Cubic MgRhCuGa from first principles

MgRhCuGa was modelled from MgRhPdGa (F-43m) by replacing Pd by Cu.

Method
We optimised the atoms and lattice with plane-wave r2SCAN in our DFT code, keeping the symmetry. For comparison we relaxed it with the hybrid HSE06 (our DFT code).

Computing times, on virtual CPUs of a shared AMD EPYC server
Method | k-points | One run
r2SCAN (our DFT code) | 10×10×10 | 28 s on 1 CPU
r2SCAN+SOC (our DFT code) | 10×10×10 | 40 s on 1 CPU
HSE06 (our DFT code) | 8×8×8 | 50 s on 2 CPUs
HSE12s (our DFT code) | 8×8×8 | 54 s on 2 CPUs
One run is the wall time to compute the 4-atom cell from scratch, at fixed geometry with those k-points, plus any analysis of its bands, orbitals and charges, which differs between methods.

The plasma energy is the unscreened one, from the bands' slopes on the Fermi surface, which was sampled on a fine grid of its own, and not on the k-mesh. It is not the plasmon's energy, which is shifted by transitions between bands. Among metals that have been measured, Drude fits to optical data mostly come within 10% of such values for simple and noble metals. They are up to about 40% lower for transition metals and their compounds, and lower still for strongly correlated ones. The product ρλ of resistivity and mean free path follows from the Fermi surface alone, which was sampled on a fine grid of its own, and not on the k-mesh. It assumes one mean free path λ for all electrons, and gives neither ρ nor λ by itself. The smaller it is, the less resistivity a thin film's or wire's surfaces add. As a guide to real films it is rough: among metals that have been measured, fits to resistivity against thickness match it for some, and are larger for most, at times tenfold. HSE06 tends to make a metal's bands too wide and its moments too large, so a GGA is often nearer to measurement.

Properties
Method | Formation energy (eV/atom) | Volume per atom (Å³) | Drude plasma energy (mean over directions), in eV | Resistivity times mean free path, ρλ (mean over directions), in 10⁻¹⁶ Ω m²
r2SCAN | −0.397 | 13.88 | 7.21 | 8.07
HSE06 | −0.493 | 14.05 | n/a | n/a

It has no band gap in r2SCAN, and the states at the Fermi level are mainly Rh d and Ga p. It has none in HSE06 or HSE12s either.

Stability
At 0 K, PBEsol in our DFT code finds an imaginary vibration in a supercell of 500 atoms, which may only come from too few k-points, though local-orbital optB88-vdW in the program SIESTA finds no imaginary vibration at the zone centre.

Structure
The crystal is cubic (F-43m). Its primitive cell in extended XYZ format, in Å:
4
Lattice="0 3.0279 3.0279 3.0279 0 3.0279 3.0279 3.0279 0" pbc="T T T"
Mg 0 0 0
Ga 3.028 3.028 3.028
Rh 4.542 4.542 4.542
Cu 1.514 1.514 1.514